Relaxed structures: HfZr3O8

In HfZr3O8, every Zr atom was replaced by Ti or Sn. Each began in the structure of HfZr3O8, and the atoms and the lattice relaxed within its symmetry.

HfZr3O8 (P422), unstable to distortion according to a learned potential, relaxed in rVV10 (Quantum ESPRESSO):
{"group": "P422", "cell": {"a": 5.175, "c": 5.141}, "sites": [["Hf", "1a", 0, 0, 0], ["O", "8p", 0.2182, 0.2795, 0.2435], ["Zr", "1c", 0.5, 0.5, 0], ["Zr", "2f", 0, 0.5, 0.5]]}

HfZr3O8 (P422), unstable to distortion according to a learned potential, relaxed in MS-B86bl (VASP):
{"group": "P422", "cell": {"a": 5.145, "c": 5.105}, "sites": [["Hf", "1a", 0, 0, 0], ["O", "8p", 0.2153, 0.2819, 0.2425], ["Zr", "1c", 0.5, 0.5, 0], ["Zr", "2f", 0, 0.5, 0.5]]}

HfZr3O8 (P422), unstable to distortion according to a learned potential, relaxed in r2SCAN+SOC (our DFT code):
{"group": "P422", "cell": {"a": 5.121, "c": 5.086}, "sites": [["Hf", "1a", 0, 0, 0], ["O", "8p", 0.2182, 0.2801, 0.2436], ["Zr", "1c", 0.5, 0.5, 0], ["Zr", "2f", 0, 0.5, 0.5]]}

HfTi3O8 (P422), unstable to distortion according to a learned potential, relaxed in HSE06 (VASP):
{"group": "P422", "cell": {"a": 4.947, "c": 4.804}, "sites": [["Hf", "1a", 0, 0, 0], ["O", "8p", 0.2026, 0.3068, 0.2415], ["Ti", "1c", 0.5, 0.5, 0], ["Ti", "2f", 0, 0.5, 0.5]]}

HfTi3O8 (P422), unstable to distortion according to a learned potential, relaxed in PBEsol (GPAW):
{"group": "P422", "cell": {"a": 4.953, "c": 4.821}, "sites": [["Hf", "1a", 0, 0, 0], ["O", "8p", 0.2043, 0.306, 0.2418], ["Ti", "1c", 0.5, 0.5, 0], ["Ti", "2f", 0, 0.5, 0.5]]}

HfTi3O8 (P422), unstable to distortion according to a learned potential, relaxed in r2SCAN (VASP):
{"group": "P422", "cell": {"a": 4.962, "c": 4.828}, "sites": [["Hf", "1a", 0, 0, 0], ["O", "8p", 0.2031, 0.3053, 0.2415], ["Ti", "1c", 0.5, 0.5, 0], ["Ti", "2f", 0, 0.5, 0.5]]}

HfTi3O8 (P422), unstable to distortion according to a learned potential, relaxed in rVV10 (Quantum ESPRESSO):
{"group": "P422", "cell": {"a": 5.019, "c": 4.873}, "sites": [["Hf", "1a", 0, 0, 0], ["O", "8p", 0.2028, 0.3065, 0.2419], ["Ti", "1c", 0.5, 0.5, 0], ["Ti", "2f", 0, 0.5, 0.5]]}

HfTi3O8 (P422), unstable to distortion according to a learned potential, relaxed in r2SCAN+SOC (our DFT code):
{"group": "P422", "cell": {"a": 4.968, "c": 4.822}, "sites": [["Hf", "1a", 0, 0, 0], ["O", "8p", 0.2026, 0.3072, 0.2417], ["Ti", "1c", 0.5, 0.5, 0], ["Ti", "2f", 0, 0.5, 0.5]]}

HfSn3O8 (P422), unstable to distortion according to a learned potential, relaxed in HSE06 (VASP):
{"group": "P422", "cell": {"a": 5.136, "c": 5.013}, "sites": [["Hf", "1a", 0, 0, 0], ["O", "8p", 0.2056, 0.2929, 0.2383], ["Sn", "1c", 0.5, 0.5, 0], ["Sn", "2f", 0, 0.5, 0.5]]}

HfSn3O8 (P422), unstable to distortion according to a learned potential, relaxed in PBEsol (GPAW):
{"group": "P422", "cell": {"a": 5.149, "c": 5.026}, "sites": [["Hf", "1a", 0, 0, 0], ["O", "8p", 0.207, 0.2915, 0.2385], ["Sn", "1c", 0.5, 0.5, 0], ["Sn", "2f", 0, 0.5, 0.5]]}

HfSn3O8 (P422), unstable to distortion according to a learned potential, relaxed in r2SCAN (VASP):
{"group": "P422", "cell": {"a": 5.149, "c": 5.033}, "sites": [["Hf", "1a", 0, 0, 0], ["O", "8p", 0.2062, 0.2915, 0.2382], ["Sn", "1c", 0.5, 0.5, 0], ["Sn", "2f", 0, 0.5, 0.5]]}

HfSn3O8 (P422), unstable to distortion according to a learned potential, relaxed in rVV10 (Quantum ESPRESSO):
{"group": "P422", "cell": {"a": 5.227, "c": 5.102}, "sites": [["Hf", "1a", 0, 0, 0], ["O", "8p", 0.2057, 0.2909, 0.238], ["Sn", "1c", 0.5, 0.5, 0], ["Sn", "2f", 0, 0.5, 0.5]]}

HfSn3O8 (P422), unstable to distortion according to a learned potential, relaxed in MS-B86bl (VASP):
{"group": "P422", "cell": {"a": 5.177, "c": 5.066}, "sites": [["Hf", "1a", 0, 0, 0], ["O", "8p", 0.207, 0.2904, 0.2381], ["Sn", "1c", 0.5, 0.5, 0], ["Sn", "2f", 0, 0.5, 0.5]]}

HfSn3O8 (P422), unstable to distortion according to a learned potential, relaxed in r2SCAN+SOC (our DFT code):
{"group": "P422", "cell": {"a": 5.152, "c": 5.028}, "sites": [["Hf", "1a", 0, 0, 0], ["O", "8p", 0.2061, 0.2931, 0.2385], ["Sn", "1c", 0.5, 0.5, 0], ["Sn", "2f", 0, 0.5, 0.5]]}

HfTi3O8 (P422), held on the lattice of HfZr3O8, relaxed in HSE06 (VASP):
{"group": "P422", "cell": {"a": 5.097, "c": 5.067}, "sites": [["Hf", "1a", 0, 0, 0], ["O", "8p", 0.1948, 0.3121, 0.2408], ["Ti", "1c", 0.5, 0.5, 0], ["Ti", "2f", 0, 0.5, 0.5]]}

HfTi3O8 (P422), held on the lattice of HfZr3O8, relaxed in PBEsol (GPAW):
{"group": "P422", "cell": {"a": 5.088, "c": 5.057}, "sites": [["Hf", "1a", 0, 0, 0], ["O", "8p", 0.1968, 0.311, 0.2405], ["Ti", "1c", 0.5, 0.5, 0], ["Ti", "2f", 0, 0.5, 0.5]]}

HfTi3O8 (P422), held on the lattice of HfZr3O8, relaxed in r2SCAN (VASP):
{"group": "P422", "cell": {"a": 5.114, "c": 5.084}, "sites": [["Hf", "1a", 0, 0, 0], ["O", "8p", 0.1951, 0.3106, 0.2405], ["Ti", "1c", 0.5, 0.5, 0], ["Ti", "2f", 0, 0.5, 0.5]]}

HfTi3O8 (P422), held on the lattice of HfZr3O8, relaxed in rVV10 (Quantum ESPRESSO):
{"group": "P422", "cell": {"a": 5.175, "c": 5.141}, "sites": [["Hf", "1a", 0, 0, 0], ["O", "8p", 0.1948, 0.3116, 0.2412], ["Ti", "1c", 0.5, 0.5, 0], ["Ti", "2f", 0, 0.5, 0.5]]}

HfTi3O8 (P422), held on the lattice of HfZr3O8, relaxed in r2SCAN+SOC (our DFT code):
{"group": "P422", "cell": {"a": 5.121, "c": 5.087}, "sites": [["Hf", "1a", 0, 0, 0], ["O", "8p", 0.1947, 0.3123, 0.2409], ["Ti", "1c", 0.5, 0.5, 0], ["Ti", "2f", 0, 0.5, 0.5]]}
